Relaxed structures: AuCu3

In AuCu3, every Cu atom was replaced by Zn, Ag or Sn. Each began in the structure of AuCu3, and the atoms and the lattice relaxed within its symmetry.

AuCu3 (Pm-3m), relaxed in AM05 (Quantum ESPRESSO):
{"group": "Pm-3m", "cell": {"a": 3.71}, "sites": [["Au", "1a", 0, 0, 0], ["Cu", "3c", 0, 0.5, 0.5]]}

AuCu3 (Pm-3m), relaxed in rSCAN (VASP):
{"group": "Pm-3m", "cell": {"a": 3.738}, "sites": [["Au", "1a", 0, 0, 0], ["Cu", "3c", 0, 0.5, 0.5]]}

AuZn3 (Pm-3m), relaxed in PBE (VASP):
{"group": "Pm-3m", "cell": {"a": 3.961}, "sites": [["Au", "1a", 0, 0, 0], ["Zn", "3c", 0, 0.5, 0.5]]}

AuZn3 (Pm-3m), relaxed in AM05 (Quantum ESPRESSO):
{"group": "Pm-3m", "cell": {"a": 3.872}, "sites": [["Au", "1a", 0, 0, 0], ["Zn", "3c", 0, 0.5, 0.5]]}

AuZn3 (Pm-3m), relaxed in rSCAN (VASP):
{"group": "Pm-3m", "cell": {"a": 3.902}, "sites": [["Au", "1a", 0, 0, 0], ["Zn", "3c", 0, 0.5, 0.5]]}

AuZn3 (Pm-3m), relaxed in PBEsol (SIESTA):
{"group": "Pm-3m", "cell": {"a": 3.854}, "sites": [["Au", "1a", 0, 0, 0], ["Zn", "3c", 0, 0.5, 0.5]]}

AuAg3 (Pm-3m), relaxed in AM05 (Quantum ESPRESSO):
{"group": "Pm-3m", "cell": {"a": 4.043}, "sites": [["Ag", "3c", 0, 0.5, 0.5], ["Au", "1a", 0, 0, 0]]}

AuAg3 (Pm-3m), relaxed in rSCAN (VASP):
{"group": "Pm-3m", "cell": {"a": 4.103}, "sites": [["Ag", "3c", 0, 0.5, 0.5], ["Au", "1a", 0, 0, 0]]}

AuAg3 (Pm-3m), relaxed in PBEsol (SIESTA):
{"group": "Pm-3m", "cell": {"a": 4.07}, "sites": [["Ag", "3c", 0, 0.5, 0.5], ["Au", "1a", 0, 0, 0]]}

AuSn3 (Pm-3m), unstable to distortion according to a learned potential, relaxed in AM05 (Quantum ESPRESSO):
{"group": "Pm-3m", "cell": {"a": 4.55}, "sites": [["Au", "1a", 0, 0, 0], ["Sn", "3c", 0, 0.5, 0.5]]}

AuSn3 (Pm-3m), unstable to distortion according to a learned potential, relaxed in rSCAN (VASP):
{"group": "Pm-3m", "cell": {"a": 4.607}, "sites": [["Au", "1a", 0, 0, 0], ["Sn", "3c", 0, 0.5, 0.5]]}

AuZn3 (Pm-3m), held on the lattice of AuCu3, relaxed in PBE (VASP):
{"group": "Pm-3m", "cell": {"a": 3.782}, "sites": [["Au", "1a", 0, 0, 0], ["Zn", "3c", 0, 0.5, 0.5]]}

AuZn3 (Pm-3m), held on the lattice of AuCu3, relaxed in AM05 (Quantum ESPRESSO):
{"group": "Pm-3m", "cell": {"a": 3.709}, "sites": [["Au", "1a", 0, 0, 0], ["Zn", "3c", 0, 0.5, 0.5]]}

AuZn3 (Pm-3m), held on the lattice of AuCu3, relaxed in rSCAN (VASP):
{"group": "Pm-3m", "cell": {"a": 3.739}, "sites": [["Au", "1a", 0, 0, 0], ["Zn", "3c", 0, 0.5, 0.5]]}
